Relaxed structures: La2BiO2

Superlattices of La2BiO2 and La2SbO2 were built with (001) interfaces. Each has n planes of Bi and then n of Sb, and n was varied. Indices refer to the conventional cell of the ordered crystal (I4/mmm). Each stands free: its atoms and lattice relaxed, so the two kinds of layer share one in-plane lattice. The two pure crystals are given unstrained, in the same structure.

La4BiSbO4 (P4/mmm), 1 + 1 superlattice, relaxed in PBEsol (VASP):
{"group": "P4/mmm", "cell": {"a": 4.017, "c": 13.978}, "sites": [["Bi", "1d", 0.5, 0.5, 0.5], ["La", "2g", 0, 0, 0.3304], ["La", "2h", 0.5, 0.5, 0.1564], ["O", "4i", 0, 0.5, 0.2453], ["Sb", "1a", 0, 0, 0]]}

La4BiSbO4 (P4/nmm), 2 + 2 superlattice, relaxed in PBEsol (VASP):
{"group": "P4/nmm", "origin": 2, "cell": {"a": 4.017, "c": 27.945}, "sites": [["Bi", "2c", 0.25, 0.25, 0.8735], ["La", "2c", 0.25, 0.25, 0.0435], ["La", "2c", 0.25, 0.25, 0.2108], ["La", "2c", 0.25, 0.25, 0.5435], ["La", "2c", 0.25, 0.25, 0.7022], ["O", "2a", 0.25, 0.75, 0], ["O", "2b", 0.25, 0.75, 0.5], ["O", "4f", 0.25, 0.75, 0.2534], ["Sb", "2c", 0.25, 0.25, 0.3765]]}
